Relaxed structures: TaAl3

In TaAl3, one Al atom in 27 (site 1 of 2) was replaced by Mg, Ag or Bi. All runs used one cell of 36 atoms, in which the atoms and the lattice relaxed.

TaAl3 (I4/mmm), relaxed in BEEF-vdW (VASP):
{"group": "I4/mmm", "cell": {"a": 3.856, "c": 8.557}, "sites": [["Al", "2b", 0, 0, 0.5], ["Al", "4d", 0, 0.5, 0.25], ["Ta", "2a", 0, 0, 0]]}

Mg substituting for Al (site 1 of 2) in TaAl3 (I4/mmm), 1 in 27, relaxed in r2SCAN (our DFT code):
{"group": "I4/mmm", "cell": {"a": 11.541, "c": 8.516}, "sites": [["Al", "4d", 0, 0.5, 0.25], ["Al", "8h", 0.166, 0.166, 0.5], ["Al", "8i", 0, 0.3326, 0], ["Al", "16k", 0.1666, 0.3334, 0.25], ["Al", "16n", 0, 0.1674, 0.2489], ["Mg", "2a", 0, 0, 0], ["Ta", "2b", 0, 0, 0.5], ["Ta", "8h", 0.1702, 0.1702, 0], ["Ta", "8j", 0, 0.3336, 0.5]]}

Mg substituting for Al (site 1 of 2) in TaAl3 (I4/mmm), 1 in 27, relaxed in PBEsol (our DFT code):
{"group": "I4/mmm", "cell": {"a": 11.522, "c": 8.509}, "sites": [["Al", "4d", 0, 0.5, 0.25], ["Al", "8h", 0.1659, 0.1659, 0.5], ["Al", "8i", 0, 0.3326, 0], ["Al", "16k", 0.1666, 0.3334, 0.25], ["Al", "16n", 0, 0.1673, 0.2488], ["Mg", "2a", 0, 0, 0], ["Ta", "2b", 0, 0, 0.5], ["Ta", "8h", 0.1702, 0.1702, 0], ["Ta", "8j", 0, 0.3336, 0.5]]}

Mg substituting for Al (site 1 of 2) in TaAl3 (I4/mmm), 1 in 27, relaxed in BEEF-vdW (VASP):
{"group": "I4/mmm", "cell": {"a": 11.605, "c": 8.564}, "sites": [["Al", "4d", 0, 0.5, 0.25], ["Al", "8h", 0.1659, 0.1659, 0], ["Al", "8j", 0, 0.3326, 0.5], ["Al", "16k", 0.1666, 0.3334, 0.25], ["Al", "16n", 0, 0.1674, 0.2511], ["Mg", "2b", 0, 0, 0.5], ["Ta", "2a", 0, 0, 0], ["Ta", "8h", 0.1702, 0.1702, 0.5], ["Ta", "8i", 0, 0.3336, 0]]}

Mg substituting for Al (site 1 of 2) in TaAl3 (I4/mmm), 1 in 27, relaxed in r2SCAN+rVV10 (our DFT code):
{"group": "I4/mmm", "cell": {"a": 11.521, "c": 8.503}, "sites": [["Al", "4d", 0, 0.5, 0.25], ["Al", "8h", 0.166, 0.166, 0.5], ["Al", "8i", 0, 0.3326, 0], ["Al", "16k", 0.1666, 0.3334, 0.25], ["Al", "16n", 0, 0.1674, 0.2489], ["Mg", "2a", 0, 0, 0], ["Ta", "2b", 0, 0, 0.5], ["Ta", "8h", 0.1701, 0.1701, 0], ["Ta", "8j", 0, 0.3336, 0.5]]}

Mg substituting for Al (site 1 of 2) in TaAl3 (I4/mmm), 1 in 27, relaxed in HSE06 (our DFT code):
{"group": "I4/mmm", "cell": {"a": 11.539, "c": 8.539}, "sites": [["Al", "4d", 0, 0.5, 0.25], ["Al", "8h", 0.166, 0.166, 0.5], ["Al", "8i", 0, 0.3325, 0], ["Al", "16k", 0.1666, 0.3334, 0.25], ["Al", "16n", 0, 0.1673, 0.2488], ["Mg", "2a", 0, 0, 0], ["Ta", "2b", 0, 0, 0.5], ["Ta", "8h", 0.1702, 0.1702, 0], ["Ta", "8j", 0, 0.3336, 0.5]]}

Ag substituting for Al (site 1 of 2) in TaAl3 (I4/mmm), 1 in 27, relaxed in r2SCAN (our DFT code):
{"group": "I4/mmm", "cell": {"a": 11.538, "c": 8.526}, "sites": [["Ag", "2a", 0, 0, 0], ["Al", "4d", 0, 0.5, 0.25], ["Al", "8h", 0.165, 0.165, 0.5], ["Al", "8i", 0, 0.3322, 0], ["Al", "16k", 0.1667, 0.3333, 0.25], ["Al", "16n", 0, 0.1666, 0.247], ["Ta", "2b", 0, 0, 0.5], ["Ta", "8h", 0.1713, 0.1713, 0], ["Ta", "8j", 0, 0.334, 0.5]]}

Ag substituting for Al (site 1 of 2) in TaAl3 (I4/mmm), 1 in 27, relaxed in PBEsol (our DFT code):
{"group": "I4/mmm", "cell": {"a": 11.515, "c": 8.519}, "sites": [["Ag", "2a", 0, 0, 0], ["Al", "4d", 0, 0.5, 0.25], ["Al", "8h", 0.1649, 0.1649, 0.5], ["Al", "8i", 0, 0.3322, 0], ["Al", "16k", 0.1667, 0.3333, 0.25], ["Al", "16n", 0, 0.1664, 0.2465], ["Ta", "2b", 0, 0, 0.5], ["Ta", "8h", 0.1713, 0.1713, 0], ["Ta", "8j", 0, 0.334, 0.5]]}

Ag substituting for Al (site 1 of 2) in TaAl3 (I4/mmm), 1 in 27, relaxed in BEEF-vdW (VASP):
{"group": "I4/mmm", "cell": {"a": 11.607, "c": 8.576}, "sites": [["Ag", "2a", 0, 0, 0], ["Al", "4d", 0, 0.5, 0.25], ["Al", "8h", 0.1649, 0.1649, 0.5], ["Al", "8i", 0, 0.332, 0], ["Al", "16k", 0.1666, 0.3334, 0.25], ["Al", "16n", 0, 0.1668, 0.2472], ["Ta", "2b", 0, 0, 0.5], ["Ta", "8h", 0.1717, 0.1717, 0], ["Ta", "8j", 0, 0.3341, 0.5]]}

Ag substituting for Al (site 1 of 2) in TaAl3 (I4/mmm), 1 in 27, relaxed in r2SCAN+rVV10 (our DFT code):
{"group": "I4/mmm", "cell": {"a": 11.518, "c": 8.512}, "sites": [["Ag", "2b", 0, 0, 0.5], ["Al", "4d", 0, 0.5, 0.25], ["Al", "8h", 0.165, 0.165, 0], ["Al", "8j", 0, 0.3322, 0.5], ["Al", "16k", 0.1667, 0.3333, 0.25], ["Al", "16n", 0, 0.1666, 0.2531], ["Ta", "2a", 0, 0, 0], ["Ta", "8h", 0.1713, 0.1713, 0.5], ["Ta", "8i", 0, 0.334, 0]]}

Ag substituting for Al (site 1 of 2) in TaAl3 (I4/mmm), 1 in 27, relaxed in HSE06 (our DFT code):
{"group": "I4/mmm", "cell": {"a": 11.538, "c": 8.551}, "sites": [["Ag", "2a", 0, 0, 0], ["Al", "4d", 0, 0.5, 0.25], ["Al", "8h", 0.165, 0.165, 0.5], ["Al", "8i", 0, 0.3321, 0], ["Al", "16k", 0.1667, 0.3333, 0.25], ["Al", "16n", 0, 0.1666, 0.2468], ["Ta", "2b", 0, 0, 0.5], ["Ta", "8h", 0.1715, 0.1715, 0], ["Ta", "8j", 0, 0.334, 0.5]]}

Bi substituting for Al (site 1 of 2) in TaAl3 (I4/mmm), 1 in 27, relaxed in r2SCAN (our DFT code):
{"group": "I4/mmm", "cell": {"a": 11.605, "c": 8.553}, "sites": [["Al", "4d", 0, 0.5, 0.25], ["Al", "8h", 0.1661, 0.1661, 0.5], ["Al", "8i", 0, 0.3336, 0], ["Al", "16k", 0.1668, 0.3332, 0.25], ["Al", "16n", 0, 0.1712, 0.2576], ["Bi", "2a", 0, 0, 0], ["Ta", "2b", 0, 0, 0.5], ["Ta", "8h", 0.1701, 0.1701, 0], ["Ta", "8j", 0, 0.3338, 0.5]]}

Bi substituting for Al (site 1 of 2) in TaAl3 (I4/mmm), 1 in 27, relaxed in PBEsol (our DFT code):
{"group": "I4/mmm", "cell": {"a": 11.583, "c": 8.551}, "sites": [["Al", "4d", 0, 0.5, 0.25], ["Al", "8h", 0.166, 0.166, 0.5], ["Al", "8i", 0, 0.3334, 0], ["Al", "16k", 0.1668, 0.3332, 0.25], ["Al", "16n", 0, 0.1711, 0.2574], ["Bi", "2a", 0, 0, 0], ["Ta", "2b", 0, 0, 0.5], ["Ta", "8h", 0.1703, 0.1703, 0], ["Ta", "8j", 0, 0.334, 0.5]]}

Bi substituting for Al (site 1 of 2) in TaAl3 (I4/mmm), 1 in 27, relaxed in BEEF-vdW (VASP):
{"group": "I4/mmm", "cell": {"a": 11.675, "c": 8.606}, "sites": [["Al", "4d", 0, 0.5, 0.25], ["Al", "8h", 0.1659, 0.1659, 0.5], ["Al", "8i", 0, 0.3333, 0], ["Al", "16k", 0.1667, 0.3333, 0.25], ["Al", "16n", 0, 0.1714, 0.2574], ["Bi", "2a", 0, 0, 0], ["Ta", "2b", 0, 0, 0.5], ["Ta", "8h", 0.1707, 0.1707, 0], ["Ta", "8j", 0, 0.334, 0.5]]}

Bi substituting for Al (site 1 of 2) in TaAl3 (I4/mmm), 1 in 27, relaxed in r2SCAN+rVV10 (our DFT code):
{"group": "I4/mmm", "cell": {"a": 11.584, "c": 8.539}, "sites": [["Al", "4d", 0, 0.5, 0.25], ["Al", "8h", 0.1661, 0.1661, 0.5], ["Al", "8i", 0, 0.3336, 0], ["Al", "16k", 0.1668, 0.3332, 0.25], ["Al", "16n", 0, 0.1711, 0.2574], ["Bi", "2a", 0, 0, 0], ["Ta", "2b", 0, 0, 0.5], ["Ta", "8h", 0.17, 0.17, 0], ["Ta", "8j", 0, 0.3338, 0.5]]}

Bi substituting for Al (site 1 of 2) in TaAl3 (I4/mmm), 1 in 27, relaxed in HSE06 (our DFT code):
{"group": "I4/mmm", "cell": {"a": 11.602, "c": 8.573}, "sites": [["Al", "4d", 0, 0.5, 0.25], ["Al", "8h", 0.1662, 0.1662, 0.5], ["Al", "8i", 0, 0.3336, 0], ["Al", "16k", 0.1668, 0.3332, 0.25], ["Al", "16n", 0, 0.1711, 0.2574], ["Bi", "2a", 0, 0, 0], ["Ta", "2b", 0, 0, 0.5], ["Ta", "8h", 0.1699, 0.1699, 0], ["Ta", "8j", 0, 0.3337, 0.5]]}
